Relaxed structures from a DFT study of interstitial Ti in ZnSe (F-43m)

They can include metastable forms and reference structures, such as a clean host or a free molecule. Learned potentials proposed many of the starting structures, and made any amorphous part.

A periodic cell (Se27TiZn27, charge +4), relaxed in r2SCAN:
55
Lattice="-8.4998 0 8.4998 0 8.4998 8.4998 -8.4998 8.4998 0" pbc="T T T"
Zn -0.179 0.176 0.177
Zn -2.672 2.669 0.161
Zn -5.674 5.686 0.266
Zn -2.65 0.184 2.652
Zn -0.171 2.659 2.666
Zn -5.66 2.87 2.869
Zn -8.464 5.67 2.875
Zn -2.87 5.652 2.872
Zn -5.676 8.461 2.877
Se -4.256 4.246 4.261
Se -7.073 7.063 4.266
Se -9.909 9.905 4.305
Zn -5.667 0.273 5.667
Zn -8.468 2.871 5.673
Zn -2.866 2.87 5.664
Zn -11.076 5.683 5.664
Zn -5.667 5.659 5.669
Zn -0.266 5.685 5.673
Zn -8.461 8.46 5.666
Zn -2.875 8.462 5.674
Zn -5.671 11.084 5.667
Se -7.077 4.246 7.079
Se -9.891 7.11 7.126
Se -4.261 7.063 7.075
Se -12.714 9.937 7.123
Se -7.11 9.886 7.116
Se -9.938 12.717 7.116
Zn -5.675 2.87 8.47
Zn -8.465 5.654 8.467
Zn -2.873 5.671 8.467
Zn -11.316 8.523 8.524
Zn -5.66 8.461 8.463
Zn -8.511 11.326 8.513
Se -9.918 4.287 9.919
Se -12.711 7.11 9.95
Se -7.123 7.113 9.893
Se -15.534 9.904 9.926
Se -9.92 9.928 9.918
Se -4.299 9.909 9.914
Se -12.724 12.716 9.899
Se -7.109 12.716 9.943
Se -9.914 15.525 9.921
Zn -5.666 5.681 11.076
Zn -8.525 8.527 11.311
Zn -11.327 11.325 11.325
Se -9.945 7.114 12.712
Se -12.724 9.886 12.726
Se -7.12 9.936 12.715
Se -9.898 12.716 12.726
Se -15.548 12.779 12.794
Se -12.785 15.541 12.79
Ti -14.168 14.163 14.172
Se -9.922 9.908 15.534
Se -12.79 12.779 15.55
Se -15.55 15.543 15.554

A periodic cell (Se27TiZn27, charge +2, atomic moments summing to 1.7 μB), relaxed in r2SCAN:
55
Lattice="-8.4998 0 8.4998 0 8.4998 8.4998 -8.4998 8.4998 0" pbc="T T T"
Zn -2.808 2.814 0.014
Zn -5.705 5.697 0.017
Zn -2.797 0.031 2.799
Zn -5.659 2.846 2.843
Zn -0.016 2.811 2.809
Zn -8.48 5.699 2.798
Zn -2.844 5.667 2.845
Zn -5.692 8.502 2.811
Se -7.072 7.074 4.249
Se -4.25 4.246 4.252
Se -9.92 9.917 4.258
Zn -8.509 8.488 5.61
Zn -5.703 0.031 5.704
Zn -8.483 2.811 5.695
Zn -2.843 2.846 5.659
Zn -5.657 5.667 5.659
Zn -0.018 5.697 5.706
Zn -11.194 5.809 5.793
Zn -5.851 11.197 5.846
Se -7.071 4.248 7.076
Se -4.243 7.074 7.076
Se -12.745 9.918 7.082
Se -9.92 12.737 7.083
Se -9.852 7.126 7.155
Se -7.157 9.812 7.165
Zn -8.501 0.012 8.501
Zn -5.694 2.811 8.485
Zn -8.5 5.598 8.502
Zn -2.796 5.699 8.484
Zn -11.397 8.49 8.496
Zn -5.602 8.488 8.511
Zn -8.501 11.377 8.502
Se -9.844 9.817 9.847
Se -9.926 4.247 9.93
Se -12.756 7.071 9.929
Se -7.15 7.128 9.854
Se -15.585 9.915 9.916
Se -4.252 9.919 9.923
Se -12.734 12.73 9.943
Se -7.078 12.738 9.922
Se -9.909 15.587 9.914
Zn -5.799 5.809 11.204
Zn -11.153 11.212 11.157
Zn -8.495 8.491 11.396
Se -7.078 9.917 12.748
Se -9.935 12.731 12.738
Se -9.925 7.072 12.757
Se -12.751 9.987 12.754
Se -15.556 12.728 12.772
Ti -12.752 12.746 12.754
Se -12.749 15.563 12.754
Zn -11.309 8.504 14.19
Se -9.913 9.916 15.588
Se -12.767 12.729 15.553
Se -15.589 15.588 15.591

A periodic cell (Se27TiZn27), relaxed in r2SCAN:
55
Lattice="-8.4998 0 8.4998 0 8.4998 8.4998 -8.4998 8.4998 0" pbc="T T T"
Zn -2.794 0.095 2.802
Zn -5.671 2.842 2.83
Se -7.079 7.061 4.22
Se -4.25 4.242 4.253
Se -9.888 9.944 4.264
Zn -8.537 8.439 5.609
Zn -5.701 0.095 5.704
Zn -2.83 2.843 5.673
Zn -5.663 5.681 5.665
Zn -11.286 5.804 5.705
Zn -8.492 14.156 5.728
Zn -5.891 11.178 5.875
Se -7.072 4.24 7.075
Se -9.891 7.055 7.112
Se -4.215 7.057 7.086
Se -12.743 9.946 7.114
Se -9.896 12.71 7.109
Se -7.159 9.712 7.17
Zn -8.503 0.059 8.499
Zn -8.497 5.61 8.505
Zn -11.399 8.438 8.463
Zn -5.599 8.435 8.548
Zn -8.5 11.284 8.501
Zn -14.14 11.368 8.533
Zn -11.27 14.156 8.518
Zn -5.738 14.161 8.483
Se -9.837 9.713 9.84
Se -9.93 4.242 9.926
Se -7.094 7.042 9.91
Se -12.784 7.055 9.917
Se -4.252 9.948 9.893
Se -15.581 9.956 9.922
Se -12.62 12.687 9.934
Se -7.102 12.711 9.896
Se -9.906 15.628 9.91
Zn -11.123 11.177 11.122
Zn -11.338 5.681 11.337
Zn -5.693 5.785 11.317
Zn -14.168 8.544 11.331
Zn -8.508 14.161 11.269
Zn -8.458 8.437 11.398
Zn -16.977 11.364 11.359
Se -9.926 12.683 12.607
Se -7.11 9.945 12.747
Se -12.751 15.821 12.748
Se -9.918 7.059 12.784
Se -12.749 10.016 12.756
Ti -12.73 12.874 12.775
Se -15.578 12.687 12.875
Zn -8.532 11.372 14.136
Zn -11.331 8.543 14.17
Se -9.92 9.959 15.578
Se -12.898 12.681 15.567
Se -15.598 15.63 15.589
Zn -11.365 11.373 16.963

A periodic cell (Se27TiZn27, atomic moments summing to 1.7 μB), relaxed in r2SCAN:
55
Lattice="-8.4998 0 8.4998 0 8.4998 8.4998 -8.4998 8.4998 0" pbc="T T T"
Zn -2.814 0.017 2.821
Zn -5.667 2.84 2.835
Zn -2.839 5.672 2.839
Zn -8.5 11.328 2.841
Se -7.08 7.069 4.24
Se -4.25 4.243 4.252
Se -9.917 9.916 4.257
Zn -8.504 8.487 5.622
Zn -5.683 0.018 5.687
Zn -2.835 2.84 5.666
Zn -5.663 5.672 5.663
Zn -8.504 14.177 5.707
Zn -11.22 5.787 5.783
Zn -5.798 11.208 5.799
Se -7.073 4.237 7.076
Se -9.858 7.115 7.146
Se -4.236 7.066 7.082
Se -7.138 9.825 7.144
Se -12.745 9.916 7.084
Se -9.913 12.731 7.088
Zn -8.502 0.042 8.5
Zn -8.499 5.604 8.503
Zn -11.383 8.487 8.499
Zn -5.616 8.486 8.506
Zn -14.162 11.328 8.502
Zn -8.499 11.35 8.502
Zn -2.84 11.33 8.499
Zn -11.293 14.177 8.497
Zn -5.707 14.181 8.505
Se -9.926 4.238 9.929
Se -12.763 7.067 9.922
Se -7.135 7.113 9.865
Se -9.858 9.825 9.863
Se -15.579 9.93 9.923
Se -4.252 9.915 9.923
Se -12.714 12.741 9.912
Se -7.086 12.734 9.916
Se -9.905 15.603 9.907
Zn -5.775 5.783 11.227
Zn -11.202 11.208 11.203
Zn -14.18 8.507 11.323
Zn -8.497 14.18 11.296
Zn -8.496 8.486 11.384
Se -7.081 9.915 12.749
Se -9.913 12.745 12.717
Se -9.919 7.067 12.765
Se -12.75 9.922 12.751
Se -15.589 12.741 12.786
Ti -12.749 12.783 12.752
Se -12.747 15.613 12.756
Zn -11.323 8.506 14.179
Zn -8.503 11.331 14.161
Se -9.923 9.932 15.578
Se -12.785 12.745 15.59
Se -15.596 15.604 15.596

A periodic cell (Se27TiZn27, charge -2, atomic moments summing to 1.4 μB), relaxed in r2SCAN:
55
Lattice="-8.4998 0 8.4998 0 8.4998 8.4998 -8.4998 8.4998 0" pbc="T T T"
Zn -0.102 0.108 0.064
Zn -0.077 2.771 2.83
Zn -5.668 2.859 2.846
Zn -8.519 5.704 2.819
Zn -5.662 8.462 2.832
Zn -2.879 0.077 2.868
Se -7.086 7.066 4.247
Se -4.22 4.241 4.264
Se -9.889 9.885 4.301
Zn -5.666 0.279 5.726
Zn -8.526 2.849 5.709
Zn -5.673 5.652 5.661
Zn -11.304 11.331 5.688
Zn -8.469 8.47 5.786
Zn -8.474 14.183 5.777
Se -9.855 7.001 7
Se -7.091 4.252 7.102
Se -4.241 7.08 7.059
Se -6.993 9.891 7.057
Se -9.869 12.724 7.111
Se -12.668 9.968 7.198
Zn -2.808 5.668 8.436
Zn -11.247 8.332 8.42
Zn -11.414 2.929 8.511
Zn -5.685 2.851 8.505
Zn -5.698 8.467 8.521
Zn -8.412 11.275 8.457
Zn -5.691 14.125 8.538
Zn -8.476 5.793 8.551
Se -9.776 9.738 9.822
Se -12.619 12.658 9.806
Se -9.888 4.245 9.923
Se -15.584 9.918 9.944
Se -4.274 9.943 9.905
Se -7.105 12.749 9.931
Se -9.97 15.601 9.934
Se -6.881 6.984 10.001
Se -12.749 7.091 9.963
Zn -11.208 11.13 11.161
Zn -11.28 5.685 11.332
Zn -8.379 8.383 11.336
Zn -13.799 13.975 11.495
Se -15.91 13.012 12.448
Se -9.841 12.604 12.614
Se -12.718 9.851 12.666
Se -7.126 9.972 12.745
Se -9.892 7.099 12.802
Se -12.748 15.873 12.933
Zn -12.155 12.908 13.18
Zn -11.343 8.508 14.121
Zn -14.117 11.434 14.137
Ti -14.167 13.93 14.171
Se -9.991 9.955 15.59
Se -15.576 15.772 15.663
Se -12.259 13.331 15.891

A periodic cell (Se27TiZn27, charge -1, atomic moments summing to 0.9 μB), relaxed in r2SCAN:
55
Lattice="-8.4998 0 8.4998 0 8.4998 8.4998 -8.4998 8.4998 0" pbc="T T T"
Zn -0.077 0.091 0.054
Zn -2.865 2.91 0.055
Zn -5.676 5.718 0.226
Zn -2.835 0.063 2.825
Zn -0.079 2.793 2.848
Zn -8.509 5.705 2.824
Zn -5.665 2.842 2.86
Zn -5.713 8.493 2.861
Se -4.232 4.24 4.266
Se -7.099 7.07 4.262
Se -9.898 9.889 4.298
Zn -5.645 0.206 5.709
Zn -8.5 2.832 5.72
Zn -5.677 5.655 5.661
Zn -0.18 5.751 5.704
Zn -2.875 8.528 5.662
Zn -11.334 11.309 5.681
Zn -8.477 8.488 5.79
Se -9.859 6.977 6.988
Se -6.959 9.953 7.011
Se -7.087 4.254 7.103
Se -4.254 7.078 7.07
Se -9.907 12.718 7.107
Se -12.706 9.944 7.196
Zn -11.239 8.334 8.386
Zn -8.409 11.287 8.435
Zn -5.683 2.861 8.507
Zn -2.827 5.665 8.451
Zn -8.473 5.791 8.54
Zn -5.691 8.501 8.504
Se -9.76 9.735 9.777
Se -12.631 12.662 9.839
Se -9.882 4.273 9.949
Se -15.596 9.934 9.941
Se -4.266 9.938 9.917
Se -7.11 12.732 9.945
Se -9.946 15.584 9.913
Se -6.886 6.998 9.991
Se -12.732 7.176 10.007
Zn -11.188 11.102 11.123
Zn -11.321 5.68 11.333
Zn -8.373 8.408 11.316
Zn -13.86 14.02 11.473
Se -12.704 9.85 12.65
Se -9.798 12.559 12.582
Se -15.926 12.984 12.611
Se -9.962 7.17 12.743
Se -7.107 9.933 12.767
Se -12.651 15.851 12.961
Zn -12.071 12.926 13.09
Zn -14.02 11.425 14.054
Ti -14.011 13.938 14.122
Se -9.976 9.949 15.596
Se -15.607 15.614 15.629
Se -12.406 13.262 15.97

A periodic cell (Se27TiZn27, charge -1, atomic moments summing to 2.2 μB), relaxed in r2SCAN:
55
Lattice="-8.4998 0 8.4998 0 8.4998 8.4998 -8.4998 8.4998 0" pbc="T T T"
Zn -0.123 0.104 0.101
Zn -2.83 2.865 0.073
Zn -5.772 5.677 0.181
Zn -0.065 2.779 2.82
Zn -5.717 8.432 2.823
Zn -5.65 2.842 2.857
Zn -8.539 5.705 2.889
Zn -11.349 8.527 2.897
Se -4.217 4.255 4.247
Se -7.095 7.076 4.281
Se -9.889 9.902 4.298
Zn -5.622 0.072 5.663
Zn -8.468 2.791 5.695
Zn -5.664 5.651 5.656
Zn -2.798 8.441 5.658
Zn -11.322 11.337 5.673
Zn -8.403 8.562 5.806
Zn -8.532 14.184 5.753
Se -9.875 7.076 6.927
Se -6.875 10.076 6.94
Se -7.077 4.235 7.086
Se -4.242 7.067 7.079
Se -12.71 9.918 7.114
Se -9.927 12.743 7.118
Se -12.248 4.82 7.599
Zn -8.547 5.758 8.423
Zn -11.25 8.375 8.402
Zn -5.662 8.582 8.424
Zn -8.371 11.347 8.403
Zn -5.662 2.836 8.497
Zn -2.86 5.654 8.513
Se -7.05 7.13 9.819
Se -9.813 9.841 9.762
Se -9.834 4.266 9.946
Se -15.583 9.918 9.942
Se -4.245 9.917 9.938
Se -12.728 12.709 9.929
Se -12.755 7.129 9.958
Se -7.14 12.731 10.014
Se -9.96 15.577 9.956
Zn -5.659 5.74 11.25
Zn -11.235 11.186 11.182
Zn -11.304 5.689 11.304
Zn -8.462 8.492 11.288
Se -12.636 9.714 12.591
Se -15.737 12.886 12.565
Se -9.865 7.078 12.747
Se -7.068 9.895 12.739
Se -9.852 12.581 12.658
Se -12.75 15.545 12.794
Zn -11.983 13.013 13.605
Zn -13.854 11.391 13.796
Ti -14.234 13.816 14.486
Se -9.973 9.935 15.584
Se -15.639 15.775 15.65

A periodic cell (Se27TiZn27, charge +1, atomic moments summing to 2.3 μB), relaxed in r2SCAN:
55
Lattice="-8.4998 0 8.4998 0 8.4998 8.4998 -8.4998 8.4998 0" pbc="T T T"
Zn -2.824 2.82 0.008
Zn -2.811 0.015 2.816
Zn -5.664 2.842 2.838
Zn -0.007 2.818 2.825
Zn -2.839 5.669 2.839
Zn -5.682 8.497 2.821
Se -7.08 7.069 4.247
Se -4.25 4.246 4.252
Se -9.919 9.914 4.257
Zn -8.502 8.494 5.622
Zn -5.687 0.015 5.69
Zn -8.495 2.821 5.677
Zn -2.838 2.842 5.664
Zn -5.663 5.669 5.664
Zn -2.821 8.498 5.681
Zn -8.505 14.183 5.697
Zn -11.222 5.795 5.779
Zn -5.795 11.216 5.796
Se -7.074 4.241 7.078
Se -9.861 7.119 7.144
Se -4.242 7.069 7.083
Se -7.135 9.844 7.142
Se -12.745 9.914 7.082
Se -9.917 12.74 7.084
Zn -8.502 0.022 8.5
Zn -5.676 2.818 8.495
Zn -8.5 5.607 8.502
Zn -11.383 8.494 8.501
Zn -5.617 8.494 8.504
Zn -8.5 11.372 8.502
Zn -11.304 14.183 8.495
Zn -5.696 14.185 8.506
Se -9.924 4.241 9.928
Se -12.757 7.068 9.923
Se -7.137 7.12 9.865
Se -9.861 9.844 9.865
Se -15.58 9.914 9.921
Se -4.251 9.914 9.925
Se -12.737 12.742 9.907
Se -7.081 12.743 9.922
Se -9.906 15.591 9.909
Zn -5.776 5.792 11.225
Zn -11.206 11.218 11.204
Zn -8.495 14.185 11.308
Zn -8.498 8.494 11.384
Se -9.908 12.744 12.741
Se -9.918 7.068 12.759
Se -12.75 9.913 12.751
Se -7.078 9.914 12.75
Se -15.593 12.741 12.764
Ti -12.751 12.763 12.751
Se -12.748 15.602 12.754
Se -9.92 9.916 15.581
Se -12.761 12.743 15.596
Se -15.592 15.592 15.595

A periodic cell (Se27TiZn27, charge +3, atomic moments summing to 0.9 μB), relaxed in r2SCAN:
55
Lattice="-8.4998 0 8.4998 0 8.4998 8.4998 -8.4998 8.4998 0" pbc="T T T"
Zn -2.706 2.713 0.119
Zn -0.152 0.158 0.153
Zn -5.674 5.67 0.207
Zn -2.688 0.155 2.69
Zn -0.126 2.706 2.701
Zn -5.662 2.863 2.86
Zn -8.478 5.669 2.868
Zn -2.865 5.662 2.865
Zn -5.674 8.47 2.869
Se -4.256 4.246 4.26
Se -7.08 7.068 4.261
Se -9.909 9.912 4.294
Zn -5.656 0.248 5.657
Zn -8.473 2.862 5.67
Zn -2.858 2.861 5.665
Zn -11.138 5.69 5.65
Zn -5.668 5.667 5.668
Zn -0.213 5.668 5.675
Zn -8.476 8.471 5.666
Zn -2.864 8.469 5.673
Zn -5.676 11.111 5.67
Se -7.077 4.247 7.079
Se -9.899 7.1 7.114
Se -4.256 7.068 7.082
Se -12.712 9.933 7.122
Se -7.112 9.883 7.119
Se -9.939 12.72 7.116
Zn -5.671 2.863 8.474
Zn -8.47 5.664 8.472
Zn -2.866 5.669 8.479
Zn -11.318 8.51 8.521
Zn -5.661 8.47 8.479
Zn -8.512 11.328 8.515
Se -9.915 4.289 9.919
Se -12.727 7.099 9.942
Se -7.109 7.1 9.903
Se -15.538 9.907 9.923
Se -9.922 9.919 9.92
Se -4.289 9.914 9.913
Se -12.73 12.719 9.902
Se -7.109 12.723 9.942
Se -9.916 15.538 9.921
Zn -5.65 5.686 11.139
Zn -8.522 8.514 11.314
Zn -11.326 11.329 11.326
Se -9.937 7.1 12.725
Se -12.725 9.888 12.729
Se -7.118 9.933 12.713
Se -15.597 12.706 12.747
Se -9.901 12.72 12.733
Se -12.747 15.605 12.753
Ti -14.175 14.16 14.174
Se -9.918 9.908 15.54
Se -12.741 12.706 15.599
Se -15.581 15.601 15.579

A periodic cell (Se27TiZn27, charge +3, atomic moments summing to 0.9 μB), relaxed in r2SCAN:
55
Lattice="-8.4998 0 8.4998 0 8.4998 8.4998 -8.4998 8.4998 0" pbc="T T T"
Zn 0.001 0.001 0.001
Zn -2.797 2.797 0.016
Zn -5.717 5.719 0.033
Zn -2.789 0.048 2.79
Zn -0.025 2.793 2.796
Zn -5.655 2.852 2.848
Zn -8.466 5.719 2.785
Zn -2.846 5.656 2.846
Zn -5.712 8.476 2.792
Se -4.25 4.247 4.252
Se -7.076 7.069 4.259
Se -9.919 9.923 4.263
Zn -8.506 8.496 5.606
Zn -5.712 0.048 5.712
Zn -8.483 2.796 5.705
Zn -2.847 2.852 5.656
Zn -5.656 5.656 5.656
Zn -0.035 5.716 5.714
Zn -2.793 8.479 5.708
Zn -11.185 5.868 5.802
Zn -5.847 11.153 5.832
Se -7.073 4.244 7.077
Se -4.254 7.068 7.078
Se -12.74 9.924 7.083
Se -9.923 12.738 7.08
Se -9.833 7.141 7.172
Se -7.16 9.82 7.169
Zn -5.706 2.794 8.482
Zn -8.498 5.586 8.504
Zn -2.786 5.717 8.47
Zn -11.4 8.496 8.496
Zn -5.597 8.495 8.51
Zn -8.5 11.396 8.501
Se -7.16 7.14 9.84
Se -9.835 9.82 9.84
Se -9.927 4.244 9.927
Se -12.744 7.068 9.926
Se -15.589 9.907 9.915
Se -4.256 9.926 9.922
Se -7.075 12.738 9.924
Se -9.916 15.586 9.918
Se -12.731 12.733 10.016
Zn -5.807 5.862 11.209
Zn -11.158 11.155 11.165
Zn -8.493 8.494 11.401
Se -9.924 7.069 12.746
Se -7.08 9.925 12.744
Se -12.751 9.976 12.75
Se -10 12.738 12.734
Se -15.5 12.731 12.771
Ti -12.749 12.722 12.755
Se -12.745 15.54 12.757
Se -12.768 12.739 15.488
Se -9.911 9.905 15.59
Se -15.584 15.585 15.583

A periodic cell (Se64TiZn64, charge +4), relaxed in r2SCAN:
129
Lattice="-11.333 0 11.333 0 11.333 11.333 -11.333 11.333 0" pbc="T T T"
Zn -2.84 2.84 0.015
Zn -5.408 5.408 0.249
Zn -0.276 0.276 0.276
Zn -8.501 8.505 0.264
Zn -2.843 0.008 2.845
Zn -5.659 2.838 2.838
Zn -0.013 2.841 2.842
Zn -2.839 5.658 2.839
Zn -8.491 5.665 2.891
Zn -11.334 8.508 2.893
Zn -5.666 8.488 2.892
Zn -8.507 11.332 2.895
Se -4.253 4.248 4.255
Se -7.084 7.08 4.267
Se -9.915 9.914 4.271
Se -12.753 12.748 4.255
Zn -5.413 0.249 5.413
Zn -0.248 5.408 5.409
Zn -2.837 2.837 5.661
Zn -8.493 2.888 5.668
Zn -11.329 5.674 5.676
Zn -5.667 5.664 5.669
Zn -14.115 8.508 5.669
Zn -8.5 8.499 5.692
Zn -2.891 8.488 5.667
Zn -11.338 11.335 5.671
Zn -5.675 11.329 5.676
Zn -8.508 14.115 5.672
Se -7.086 4.261 7.087
Se -9.918 7.079 7.083
Se -4.264 7.08 7.087
Se -12.739 9.911 7.093
Se -7.082 9.917 7.084
Se -9.915 12.735 7.086
Se -15.571 12.76 7.12
Se -12.76 15.568 7.118
Zn -8.502 0.265 8.502
Zn -11.335 2.892 8.51
Zn -5.668 2.888 8.494
Zn -14.117 5.67 8.507
Zn -8.5 5.689 8.501
Zn -2.889 5.665 8.494
Zn -16.73 8.503 8.5
Zn -11.312 8.497 8.503
Zn -5.691 8.499 8.501
Zn -0.264 8.505 8.502
Zn -14.115 11.334 8.496
Zn -8.501 11.311 8.502
Zn -2.893 11.332 8.508
Zn -11.332 14.113 8.494
Zn -5.67 14.115 8.508
Zn -8.5 16.733 8.5
Se -9.916 4.265 9.918
Se -12.74 7.079 9.918
Se -7.082 7.079 9.92
Se -9.918 9.915 9.919
Se -4.269 9.914 9.917
Se -12.749 12.749 9.927
Se -7.083 12.735 9.916
Se -9.947 15.546 9.95
Se -15.583 15.58 9.929
Se -12.785 18.383 9.949
Se -15.547 9.946 9.955
Se -18.385 12.782 9.954
Zn -8.51 2.891 11.336
Zn -11.336 5.668 11.336
Zn -5.675 5.674 11.33
Zn -14.115 8.488 11.335
Zn -8.502 8.497 11.312
Zn -2.891 8.508 11.335
Zn -11.328 11.325 11.329
Zn -5.67 11.335 11.339
Zn -8.492 14.113 11.333
Zn -14.165 14.168 11.336
Zn -16.976 11.358 11.364
Zn -11.355 16.979 11.359
Se -9.917 7.079 12.741
Se -7.09 9.911 12.74
Se -12.753 4.253 12.755
Se -15.572 7.113 12.764
Se -18.381 9.944 12.791
Se -12.753 9.919 12.754
Se -9.926 12.749 12.75
Se -4.253 12.748 12.754
Se -21.216 12.765 12.775
Se -15.575 12.758 12.763
Se -18.412 15.582 12.758
Se -12.756 15.576 12.758
Se -7.117 15.568 12.762
Se -15.585 18.405 12.755
Se -9.946 18.384 12.788
Se -12.768 21.216 12.77
Zn -8.507 5.671 14.117
Zn -11.334 8.489 14.115
Zn -5.668 8.508 14.116
Zn -8.495 11.334 14.115
Zn -14.168 11.334 14.168
Zn -17 14.171 14.172
Zn -11.335 14.168 14.166
Zn -14.168 16.999 14.169
Se -9.954 9.947 15.548
Se -12.763 7.113 15.573
Se -15.585 9.923 15.586
Se -18.41 12.754 15.588
Se -12.762 12.759 15.576
Se -7.118 12.761 15.572
Se -21.21 15.567 15.572
Se -15.579 15.578 15.58
Se -9.927 15.581 15.584
Se -18.386 18.382 15.553
Se -12.754 18.405 15.587
Se -15.574 21.213 15.576
Zn -8.5 8.503 16.731
Zn -11.363 11.36 16.975
Zn -14.171 14.171 17.001
Zn -16.98 16.976 16.98
Se -12.788 9.946 18.382
Se -15.586 12.754 18.411
Se -9.953 12.783 18.386
Se -18.387 15.545 18.389
Se -12.757 15.582 18.413
Se -15.552 18.381 18.387
Se -18.444 21.212 18.446
Se -21.213 18.445 18.451
Ti -19.828 19.828 19.83
Se -12.773 12.765 21.217
Se -15.57 15.567 21.212
Se -18.448 18.445 21.215
Se -21.212 21.209 21.214

A periodic cell (Se64TiZn64, charge +2, atomic moments summing to 1.7 μB), relaxed in r2SCAN:
129
Lattice="-11.333 0 11.333 0 11.333 11.333 -11.333 11.333 0" pbc="T T T"
Zn -0.015 0.022 0.014
Zn -2.819 2.824 0.013
Zn -5.636 5.644 0.015
Zn -8.534 8.532 0.018
Zn -2.817 0.022 2.817
Zn -5.654 2.842 2.834
Zn -0.014 2.823 2.818
Zn -8.496 5.674 2.846
Zn -2.837 5.656 2.836
Zn -11.329 8.518 2.834
Zn -5.672 8.499 2.847
Zn -8.512 11.335 2.838
Se -4.254 4.254 4.254
Se -7.083 7.084 4.252
Se -9.911 9.913 4.254
Se -12.748 12.752 4.253
Zn -5.629 0.033 5.628
Zn -0.02 5.642 5.635
Zn -14.141 8.535 5.629
Zn -2.835 2.842 5.654
Zn -8.495 2.852 5.67
Zn -11.318 5.674 5.669
Zn -5.669 5.673 5.669
Zn -8.496 8.501 5.669
Zn -2.848 8.499 5.671
Zn -11.325 11.337 5.653
Zn -5.672 11.326 5.671
Se -7.082 4.254 7.083
Se -9.912 7.084 7.082
Se -4.253 7.084 7.083
Se -12.745 9.91 7.079
Se -7.083 9.916 7.083
Se -15.588 12.753 7.083
Se -9.901 12.756 7.077
Se -12.751 15.592 7.081
Zn -8.537 0.034 8.537
Zn -11.33 2.841 8.511
Zn -5.671 2.852 8.495
Zn -14.143 5.64 8.532
Zn -8.497 5.673 8.496
Zn -2.848 5.674 8.496
Zn -11.317 8.499 8.494
Zn -5.669 8.501 8.496
Zn -0.021 8.533 8.534
Zn -8.494 11.327 8.494
Zn -2.84 11.336 8.512
Zn -14.133 11.365 8.466
Zn -11.378 14.123 8.461
Zn -16.848 8.654 8.637
Zn -8.697 16.855 8.693
Se -9.911 4.254 9.912
Se -12.744 7.083 9.909
Se -7.082 7.084 9.913
Se -9.909 9.915 9.91
Se -4.253 9.913 9.912
Se -12.753 12.742 9.925
Se -18.416 12.753 9.91
Se -7.077 12.757 9.901
Se -15.586 15.587 9.913
Se -12.752 18.417 9.911
Se -15.499 9.99 10
Se -10.019 15.47 10.02
Zn -8.511 2.841 11.33
Zn -11.329 5.656 11.329
Zn -5.67 5.674 11.318
Zn -8.494 8.499 11.317
Zn -2.835 8.518 11.33
Zn -11.323 11.325 11.323
Zn -5.653 11.337 11.325
Zn -14.177 14.174 11.322
Zn -14.129 8.467 11.37
Zn -17.033 11.365 11.365
Zn -8.461 14.124 11.378
Zn -11.376 17.033 11.375
Se -12.749 4.254 12.749
Se -9.909 7.083 12.745
Se -12.749 9.925 12.749
Se -7.079 9.91 12.746
Se -15.575 12.743 12.746
Se -21.245 12.752 12.75
Se -4.253 12.752 12.748
Se -18.417 15.592 12.747
Se -7.08 15.593 12.749
Se -15.587 18.417 12.746
Se -12.749 21.25 12.749
Se -15.59 7.082 12.752
Se -18.42 9.908 12.751
Se -9.924 12.743 12.753
Se -12.75 15.566 12.75
Se -9.91 18.418 12.751
Zn -8.533 5.64 14.143
Zn -11.37 8.467 14.129
Zn -5.63 8.535 14.142
Zn -8.466 11.365 14.133
Zn -17.037 14.125 14.122
Zn -14.125 17.033 14.125
Zn -14.176 11.325 14.175
Zn -11.322 14.174 14.176
Se -10 9.991 15.5
Se -15.483 15.475 15.484
Se -12.753 7.082 15.59
Se -15.589 9.914 15.589
Se -12.746 12.743 15.574
Se -18.421 12.755 15.596
Se -7.082 12.753 15.588
Se -21.257 15.581 15.575
Se -9.912 15.587 15.586
Se -18.405 18.403 15.616
Se -12.745 18.418 15.587
Se -15.575 21.259 15.575
Zn -16.804 16.87 16.804
Zn -8.643 8.653 16.853
Zn -11.366 11.366 17.032
Zn -14.122 14.125 17.036
Zn -19.856 14.172 16.975
Se -12.752 9.909 18.42
Se -15.596 12.756 18.421
Se -9.91 12.753 18.415
Se -12.746 15.591 18.417
Se -18.417 15.681 18.417
Se -21.208 18.4 18.43
Ti -18.416 18.413 18.416
Se -15.613 18.403 18.405
Se -18.417 21.223 18.417
Zn -16.976 14.174 19.853
Se -12.75 12.752 21.245
Se -18.429 18.401 21.204
Se -15.575 15.581 21.256
Se -21.256 21.258 21.256
